Relaxed structures: Nb3W9S17ClTe6

A second Cl atom was put on S sites at different distances from the first, in Cl-doped NbW3S6Te2. All runs used one cell of 36 atoms, in which the atoms and the lattice relaxed.

Nb3W9S17ClTe6 (P31m), relaxed in r2SCAN+D3(BJ):
{"group": "P31m", "cell": {"a": 5.7, "c": 25.216}, "sites": [["Cl", "1a", 0, 0, 0.439], ["Nb", "1a", 0, 0, 0.1229], ["Nb", "2b", "1/3", "2/3", 0.123], ["S", "1a", 0, 0, 0.8219], ["S", "1a", 0, 0, 0.9426], ["S", "2b", "1/3", "2/3", 0.4376], ["S", "2b", "1/3", "2/3", 0.8219], ["S", "2b", "1/3", "2/3", 0.9426], ["S", "3c", 0, 0.3333, 0.1853], ["S", "3c", 0, 0.3334, 0.5575], ["S", "3c", 0, 0.3334, 0.0613], ["Te", "1a", 0, 0, 0.3034], ["Te", "2b", "1/3", "2/3", 0.2998], ["Te", "3c", 0, 0.3334, 0.6928], ["W", "1a", 0, 0, 0.6166], ["W", "2b", "1/3", "2/3", 0.6166], ["W", "3c", 0, 0.3333, 0.8822], ["W", "3c", 0, 0.3474, 0.3778]]}

Nb3W9S17ClTe6 (P31m), relaxed in rVV10:
{"group": "P31m", "cell": {"a": 5.789, "c": 25.441}, "sites": [["Cl", "1a", 0, 0, 0.5598], ["Nb", "1a", 0, 0, 0.8779], ["Nb", "2b", "1/3", "2/3", 0.8778], ["S", "1a", 0, 0, 0.0573], ["S", "1a", 0, 0, 0.1786], ["S", "2b", "1/3", "2/3", 0.0573], ["S", "2b", "1/3", "2/3", 0.1786], ["S", "2b", "1/3", "2/3", 0.5609], ["S", "3c", 0, 0.6666, 0.9398], ["S", "3c", 0, 0.6667, 0.4427], ["S", "3c", 0, 0.6668, 0.8153], ["Te", "1a", 0, 0, 0.6958], ["Te", "2b", "1/3", "2/3", 0.7003], ["Te", "3c", 0, 0.6666, 0.3064], ["W", "1a", 0, 0, 0.3833], ["W", "2b", "1/3", "2/3", 0.3834], ["W", "3c", 0, 0.65, 0.6214], ["W", "3c", 0, 0.6667, 0.118]]}

Nb3W9S16Cl2Te6 (P3), close pair, relaxed in r2SCAN+D3(BJ):
{"group": "P3", "cell": {"a": 5.694, "c": 25.337}, "sites": [["Cl", "1b", "1/3", "2/3", 0.4369], ["Cl", "1c", "2/3", "1/3", 0.4434], ["Nb", "1a", 0, 0, 0.1219], ["Nb", "1b", "1/3", "2/3", 0.1216], ["Nb", "1c", "2/3", "1/3", 0.1218], ["S", "1a", 0, 0, 0.4398], ["S", "1a", 0, 0, 0.822], ["S", "1a", 0, 0, 0.9421], ["S", "1b", "1/3", "2/3", 0.822], ["S", "1b", "1/3", "2/3", 0.9421], ["S", "1c", "2/3", "1/3", 0.822], ["S", "1c", "2/3", "1/3", 0.9421], ["S", "3d", 0.0004, 0.3335, 0.5588], ["S", "3d", 0.0006, 0.334, 0.1838], ["S", "3d", 0.3332, 0.0003, 0.0602], ["Te", "1a", 0, 0, 0.2978], ["Te", "1b", "1/3", "2/3", 0.3067], ["Te", "1c", "2/3", "1/3", 0.298], ["Te", "3d", 0.3333, 0.0001, 0.6936], ["W", "1a", 0, 0, 0.6176], ["W", "1b", "1/3", "2/3", 0.6177], ["W", "1c", "2/3", "1/3", 0.6176], ["W", "3d", 0.3287, 0.0316, 0.3773], ["W", "3d", 0.3333, 0, 0.882]]}

Nb3W9S16Cl2Te6 (P3), close pair, relaxed in rVV10:
{"group": "P3", "cell": {"a": 5.782, "c": 25.568}, "sites": [["Cl", "1a", 0, 0, 0.5617], ["Cl", "1b", "1/3", "2/3", 0.5546], ["Nb", "1a", 0, 0, 0.8792], ["Nb", "1b", "1/3", "2/3", 0.879], ["Nb", "1c", "2/3", "1/3", 0.8789], ["S", "1a", 0, 0, 0.0576], ["S", "1a", 0, 0, 0.1785], ["S", "1b", "1/3", "2/3", 0.0576], ["S", "1b", "1/3", "2/3", 0.1785], ["S", "1c", "2/3", "1/3", 0.0576], ["S", "1c", "2/3", "1/3", 0.1785], ["S", "1c", "2/3", "1/3", 0.5592], ["S", "3d", 0.0001, 0.6674, 0.8168], ["S", "3d", 0.3332, 0.3329, 0.4415], ["S", "3d", 0.3337, 0.3336, 0.9408], ["Te", "1a", 0, 0, 0.6927], ["Te", "1b", "1/3", "2/3", 0.7024], ["Te", "1c", "2/3", "1/3", 0.7025], ["Te", "3d", 0, 0.6666, 0.3056], ["W", "1a", 0, 0, 0.3823], ["W", "1b", "1/3", "2/3", 0.3824], ["W", "1c", "2/3", "1/3", 0.3823], ["W", "3d", 0.3334, 0.3334, 0.1181], ["W", "3d", 0.371, 0.3675, 0.622]]}

Nb3W9S16Cl2Te6 (Cm), far pair, relaxed in r2SCAN+D3(BJ):
{"group": "Cm", "cell": {"a": 5.696, "b": 9.864, "c": 25.355, "beta": 90.05}, "sites": [["Cl", "2a", 0.1655, 0.5, 0.4398], ["Cl", "2a", 0.3356, 0, 0.1852], ["Nb", "2a", 0.1736, 0.5, 0.1201], ["Nb", "4b", 0.1654, 0.1693, 0.1203], ["S", "2a", 0.1671, 0.5, 0.8217], ["S", "2a", 0.1674, 0.5, 0.9417], ["S", "2a", 0.3325, 0, 0.5585], ["S", "2a", 0.3345, 0, 0.0607], ["S", "4b", 0.1654, 0.1668, 0.4398], ["S", "4b", 0.167, 0.1667, 0.8217], ["S", "4b", 0.1676, 0.1666, 0.9417], ["S", "4b", 0.3325, 0.3334, 0.5585], ["S", "4b", 0.3347, 0.3332, 0.0586], ["S", "4b", 0.3348, 0.3335, 0.1828], ["Te", "2a", 0.1651, 0.5, 0.3069], ["Te", "2a", 0.333, 0, 0.6932], ["Te", "4b", 0.1645, 0.167, 0.3017], ["Te", "4b", 0.333, 0.3333, 0.6932], ["W", "2a", 0.1661, 0.5, 0.6173], ["W", "2a", 0.3114, 0, 0.3797], ["W", "2a", 0.3339, 0, 0.8816], ["W", "4b", 0.1661, "1/6", 0.6173], ["W", "4b", 0.334, 0.3333, 0.8816], ["W", "4b", 0.3421, 0.3233, 0.3796]]}

Nb3W9S16Cl2Te6 (Cm), far pair, relaxed in rVV10:
{"group": "Cm", "cell": {"a": 5.784, "b": 10.018, "c": 25.585, "beta": 90.06}, "sites": [["Cl", "2a", 0.1652, 0.5, 0.4409], ["Cl", "2a", 0.3361, 0, 0.185], ["Nb", "2a", 0.1744, 0.5, 0.1195], ["Nb", "4b", 0.1655, 0.1696, 0.1196], ["S", "2a", 0.1671, 0.5, 0.8212], ["S", "2a", 0.1675, 0.5, 0.9419], ["S", "2a", 0.3324, 0, 0.5582], ["S", "2a", 0.3348, 0, 0.06], ["S", "4b", 0.1652, 0.1667, 0.4411], ["S", "4b", 0.1671, 0.1667, 0.8212], ["S", "4b", 0.1677, 0.1666, 0.9419], ["S", "4b", 0.3324, 0.3334, 0.5582], ["S", "4b", 0.335, 0.3332, 0.0578], ["S", "4b", 0.3352, 0.3335, 0.1824], ["Te", "2a", 0.1647, 0.5, 0.3074], ["Te", "2a", 0.333, 0, 0.6939], ["Te", "4b", 0.164, 0.167, 0.3013], ["Te", "4b", 0.333, 0.3333, 0.6939], ["W", "2a", 0.166, 0.5, 0.6173], ["W", "2a", 0.3083, 0, 0.3804], ["W", "2a", 0.334, 0, 0.8815], ["W", "4b", 0.166, "1/6", 0.6173], ["W", "4b", 0.334, 0.3333, 0.8815], ["W", "4b", 0.3432, 0.3219, 0.3802]]}
